Relaxed structures from a DFT study of interstitial Cu in InAs (F-43m)

They can include metastable forms, forms that only their symmetry keeps from distorting, and reference structures, such as a clean host or a free molecule. Many lattices were held, and may come from another functional.

A supercell with the defect (32 As, 1 Cu and 32 In atoms, charge +1), relaxed in r2SCAN:
65
Lattice="0 12.2627 0 -12.2627 0 0 0 0 12.2627" pbc="T T T"
In -6.009 0.018 0.021
In -0.023 0.015 0.017
In -9.214 3.087 0.017
In -3.059 3.074 0.004
In -0.01 6.123 0.004
In -9.217 9.072 0.021
As -10.735 1.54 1.538
As -7.667 4.605 1.537
As -1.536 4.603 1.539
As -4.582 7.65 1.504
As -7.678 10.745 1.53
As -1.537 10.734 1.538
As -4.58 1.573 1.572
As -10.768 7.647 1.572
In -9.214 0.016 3.088
In -3.059 0.002 3.076
In -6.149 3.086 3.088
In -0.008 3.072 3.074
In -9.2 6.123 3.076
In -3.067 6.131 3.075
In -6.091 9.155 3.06
In -0.022 9.212 3.089
As -7.668 1.538 4.604
As -1.536 1.541 4.602
As -10.736 4.603 4.602
As -4.601 4.609 4.607
As -7.661 7.666 4.586
As -1.542 7.668 4.608
As -10.734 10.735 4.604
As -4.599 10.729 4.586
In -0.01 0.002 6.125
In -9.201 3.074 6.125
In -3.067 3.073 6.133
In -6.132 6.137 6.14
In -0.01 6.131 6.133
In -9.194 9.196 6.114
In -3.074 9.196 6.14
In -6.132 12.258 6.114
As -4.582 1.506 7.648
As -10.768 1.573 7.647
As -10.701 7.65 7.647
As -7.652 10.72 7.642
As -7.661 4.587 7.665
As -1.541 4.608 7.667
As -4.607 7.674 7.673
As -1.52 10.729 7.665
In -9.217 0.018 9.075
In -6.091 3.058 9.157
In -0.022 3.086 9.215
In -9.194 6.113 9.197
In -3.073 6.137 9.199
In -12.257 9.155 9.157
In -6.138 9.202 9.205
In -3.049 12.258 9.198
As -7.678 1.53 10.744
As -1.538 1.538 10.733
As -10.733 4.605 10.733
As -4.599 4.587 10.728
As -7.653 7.643 10.719
As -1.52 7.667 10.728
As -10.726 10.745 10.744
As -4.576 10.72 10.719
Cu -8.684 11.748 11.75
In -6.132 6.112 12.261
In -3.048 9.196 12.261

A supercell with the defect (108 As, 1 Cu and 108 In atoms, charge +1), relaxed in r2SCAN:
217
Lattice="0 18.3941 0 -18.3941 0 0 0 0 18.3941" pbc="T T T"
In -12.134 0.017 0.018
In -6.125 0.003 0.002
In -0.029 0.019 0.019
In -15.347 3.095 0.019
In -3.072 3.073 0.006
In -12.265 6.136 0
In -6.129 6.135 0
In -0.007 6.138 0.006
In -15.331 9.19 0.002
In -9.192 9.192 0.001
In -3.07 9.195 0
In -0.01 12.243 -0.002
In -6.126 12.259 0.001
In -15.346 15.199 0.017
In -3.071 15.332 0.001
As -16.871 1.542 1.543
As -4.601 1.537 1.537
As -13.797 4.609 1.539
As -7.66 4.606 1.537
As -1.538 4.604 1.536
As -16.866 7.666 1.537
As -10.73 7.663 1.532
As -4.601 7.666 1.535
As -13.797 10.722 1.534
As -7.663 10.728 1.532
As -1.541 10.725 1.538
As -10.717 13.782 1.509
As -4.598 13.795 1.533
As -13.811 16.878 1.53
As -7.657 16.862 1.534
As -1.544 16.862 1.54
As -10.703 1.571 1.57
As -16.899 13.768 1.571
In -15.347 0.019 3.095
In -3.073 0.006 3.073
In -12.276 3.086 3.086
In -6.131 3.071 3.07
In -0.015 3.08 3.081
In -15.335 6.138 3.072
In -9.197 6.136 3.068
In -3.071 6.136 3.07
In -12.261 9.192 3.068
In -6.132 9.198 3.069
In -0.005 9.196 3.071
In -15.327 12.243 3.076
In -9.191 12.257 3.069
In -3.07 12.263 3.069
In -12.224 15.288 3.066
In -6.127 15.327 3.069
In -0.021 15.342 3.086
In -9.178 18.392 3.075
As -13.797 1.539 4.609
As -7.66 1.537 4.606
As -1.539 1.535 4.605
As -16.864 4.604 4.605
As -10.729 4.606 4.606
As -4.601 4.602 4.603
As -13.797 7.665 4.602
As -7.667 7.667 4.601
As -1.538 7.666 4.603
As -16.867 10.725 4.607
As -10.732 10.73 4.597
As -4.602 10.732 4.602
As -13.803 13.802 4.59
As -7.665 13.796 4.597
As -1.541 13.793 4.607
As -16.869 16.862 4.609
As -10.737 16.867 4.589
As -4.6 16.861 4.602
In -12.265 0.001 6.136
In -6.13 0 6.135
In -0.007 0.006 6.139
In -15.334 3.073 6.138
In -9.197 3.069 6.134
In -3.071 3.07 6.136
In -12.263 6.138 6.137
In -6.134 6.135 6.134
In -0.005 6.136 6.137
In -15.329 9.195 6.135
In -9.198 9.199 6.134
In -3.069 9.2 6.135
In -12.262 12.265 6.127
In -6.133 12.264 6.134
In -0.003 12.263 6.136
In -15.33 15.332 6.137
In -9.199 15.328 6.127
In -3.072 15.329 6.138
As -16.865 1.536 7.667
As -10.729 1.531 7.662
As -4.601 1.535 7.667
As -13.796 4.601 7.665
As -7.666 4.601 7.667
As -1.537 4.602 7.667
As -16.864 7.666 7.667
As -10.731 7.668 7.668
As -4.601 7.666 7.667
As -13.795 10.731 7.661
As -7.665 10.73 7.665
As -1.536 10.732 7.668
As -16.861 13.795 7.664
As -10.728 13.793 7.659
As -4.603 13.796 7.669
As -13.795 16.861 7.665
As -7.666 16.859 7.66
As -1.536 16.861 7.666
In -15.33 0.003 9.191
In -9.192 0.001 9.192
In -3.069 0.001 9.195
In -12.26 3.069 9.191
In -6.132 3.07 9.198
In -0.004 3.07 9.197
In -15.328 6.135 9.195
In -9.197 6.135 9.198
In -3.068 6.135 9.2
In -12.263 9.2 9.2
In -6.132 9.199 9.198
In -0.003 9.198 9.198
In -15.329 12.259 9.192
In -9.196 12.262 9.196
In -3.068 12.264 9.199
In -12.258 15.324 9.19
In -6.134 15.329 9.2
In -0.003 15.327 9.193
As -13.795 1.534 10.722
As -7.663 1.531 10.729
As -1.54 1.537 10.726
As -16.866 4.606 10.726
As -10.73 4.596 10.729
As -4.601 4.601 10.732
As -13.794 7.66 10.731
As -7.664 7.665 10.73
As -1.535 7.667 10.733
As -16.86 10.728 10.729
As -10.729 10.732 10.731
As -4.599 10.73 10.731
As -13.789 13.788 10.72
As -7.665 13.794 10.731
As -1.531 13.796 10.731
As -16.862 16.862 10.723
As -10.722 16.854 10.719
As -4.594 16.859 10.731
In -15.324 3.076 12.243
In -15.325 15.322 12.235
In -12.255 18.392 12.234
In -0.009 18.392 12.244
In -6.126 0.001 12.258
In -9.191 3.069 12.257
In -3.069 3.069 12.263
In -12.261 6.127 12.264
In -6.132 6.135 12.263
In -0.002 6.135 12.263
In -15.329 9.192 12.258
In -9.195 9.197 12.261
In -3.068 9.199 12.264
In -12.26 12.263 12.263
In -6.13 12.262 12.261
In -0.003 12.257 12.257
In -9.196 15.326 12.262
In -3.061 15.328 12.265
As -10.717 1.509 13.782
As -4.596 1.532 13.795
As -16.898 1.571 13.769
As -13.801 4.59 13.802
As -7.663 4.596 13.796
As -1.54 4.606 13.794
As -16.86 7.663 13.795
As -10.727 7.658 13.793
As -4.603 7.668 13.797
As -13.789 10.719 13.788
As -7.665 10.732 13.794
As -1.531 10.73 13.797
As -16.837 13.782 13.782
As -10.734 13.8 13.8
As -4.593 13.793 13.794
As -13.782 16.849 13.767
As -7.653 16.855 13.788
As -1.523 16.867 13.803
In -15.346 0.017 15.2
In -3.07 0.001 15.331
In -12.225 3.064 15.29
In -6.125 3.069 15.326
In -0.02 3.086 15.342
In -15.329 6.136 15.331
In -9.198 6.127 15.327
In -3.072 6.138 15.329
In -12.258 9.189 15.324
In -6.134 9.201 15.329
In -0.003 9.192 15.327
In -15.325 12.234 15.321
In -9.197 12.263 15.325
In -3.061 12.265 15.328
In -12.265 15.331 15.331
In -6.124 15.324 15.324
In 0 15.288 15.29
In -9.169 18.392 15.32
As -13.782 13.767 16.848
As -10.701 16.849 16.848
As -13.813 1.528 16.879
As -7.656 1.534 16.861
As -1.543 1.539 16.863
As -16.867 4.609 16.863
As -10.737 4.59 16.867
As -4.599 4.601 16.862
As -13.795 7.665 16.861
As -7.665 7.66 16.86
As -1.536 7.665 16.862
As -16.863 10.722 16.863
As -10.722 10.719 16.854
As -4.595 10.731 16.86
As -7.654 13.788 16.855
As -1.525 13.802 16.869
As -16.859 16.878 16.877
As -4.6 16.861 16.861
Cu -14.816 17.877 17.882
In -9.177 3.076 18.39
In -12.255 12.235 18.391
In -9.169 15.322 18.391

A supercell with the defect (32 As, 1 Cu and 32 In atoms, charge +1), relaxed in HSE06 with r2SCAN's correction to the forces for the k-mesh:
65
Lattice="0 12.2189 0 -12.2189 0 0 0 0 12.2189" pbc="T T T"
In -6.006 0.015 0.016
In -0.03 0.006 0.007
In -9.171 3.083 0.007
In -3.047 3.06 0.002
In -0.007 6.101 0.002
In -9.18 9.059 0.016
As -10.682 1.519 1.518
As -7.635 4.587 1.533
As -1.525 4.581 1.53
As -4.563 7.619 1.501
As -7.638 10.694 1.536
As -1.531 10.691 1.533
As -4.564 1.558 1.557
As -10.721 7.62 1.557
In -9.171 0.006 3.085
In -3.047 0.001 3.061
In -6.117 3.07 3.071
In 0 3.053 3.055
In -9.166 6.101 3.061
In -3.051 6.104 3.062
In -6.059 9.113 3.065
In -0.016 9.171 3.071
As -7.635 1.534 4.586
As -1.525 1.531 4.58
As -10.694 4.581 4.58
As -4.582 4.59 4.589
As -7.637 7.636 4.573
As -1.534 7.638 4.589
As -10.697 10.691 4.586
As -4.58 10.693 4.573
In -0.007 0.001 6.102
In -9.166 3.06 6.102
In -3.051 3.06 6.105
In -6.108 6.114 6.116
In -0.007 6.104 6.105
In -9.161 9.165 6.095
In -3.061 9.162 6.116
In -6.112 12.214 6.095
As -4.563 1.502 7.618
As -10.721 1.558 7.619
As -7.637 4.575 7.634
As -1.534 4.59 7.637
As -10.665 7.619 7.618
As -4.589 7.645 7.643
As -7.627 10.683 7.62
As -1.519 10.693 7.634
In -9.18 0.015 9.06
In -6.059 3.063 9.114
In -0.01 9.113 9.114
In -0.016 3.07 9.172
In -9.161 6.094 9.166
In -3.061 6.114 9.163
In -6.115 9.168 9.169
In -3.04 12.214 9.166
As -7.638 1.537 10.692
As -1.531 1.534 10.69
As -10.697 4.587 10.69
As -4.58 4.575 10.691
As -7.627 7.621 10.682
As -1.519 7.636 10.691
As -10.7 10.694 10.692
As -4.565 10.683 10.682
Cu -8.777 11.832 11.832
In -6.112 6.094 12.216
In -3.04 9.165 12.216

A supercell with the defect (32 As, 1 Cu and 32 In atoms, charge +1), relaxed in PBEsol with r2SCAN's correction to the forces for the k-mesh:
65
Lattice="0 12.2452 0 -12.2452 0 0 0 0 12.2452" pbc="T T T"
In -6.002 0.016 0.019
In -0.017 0.015 0.015
In -9.199 3.081 0.015
In -3.055 3.067 0.006
In -0.008 6.115 0.006
In -9.203 9.062 0.019
As -10.718 1.538 1.534
As -7.657 4.598 1.535
As -1.535 4.597 1.538
As -4.573 7.638 1.498
As -7.666 10.73 1.524
As -1.533 10.722 1.536
As -4.576 1.571 1.573
As -10.754 7.638 1.572
In -9.199 0.015 3.078
In -3.053 0.003 3.072
In -6.142 3.083 3.085
In -0.007 3.068 3.069
In -9.188 6.114 3.072
In -3.064 6.123 3.07
In -6.081 9.139 3.052
In -0.023 9.201 3.085
As -7.658 1.535 4.597
As -1.534 1.54 4.597
As -10.722 4.597 4.597
As -4.596 4.603 4.602
As -7.651 7.655 4.578
As -1.541 7.657 4.602
As -10.719 10.722 4.595
As -4.593 10.712 4.578
In -0.009 0.004 6.116
In -9.19 3.067 6.116
In -3.063 3.072 6.125
In -6.124 6.13 6.132
In -0.011 6.123 6.126
In -9.18 9.186 6.1
In -3.071 9.184 6.132
In -6.123 12.24 6.102
As -4.574 1.501 7.635
As -10.755 1.571 7.639
As -10.682 7.638 7.633
As -7.64 10.704 7.629
As -7.651 4.577 7.654
As -1.541 4.603 7.659
As -4.602 7.664 7.664
As -1.516 10.713 7.653
In -9.202 0.016 9.064
In -6.081 3.05 9.143
In -12.237 9.139 9.141
In -0.023 3.083 9.205
In -9.18 6.103 9.183
In -3.071 6.13 9.188
In -6.131 9.191 9.193
In -3.042 12.24 9.184
As -7.668 1.523 10.731
As -1.536 1.535 10.719
As -10.717 4.6 10.719
As -4.593 4.577 10.714
As -7.641 7.63 10.703
As -1.516 7.655 10.714
As -10.709 10.729 10.728
As -4.568 10.704 10.702
Cu -8.687 11.74 11.747
In -6.123 6.102 12.242
In -3.039 9.186 12.243
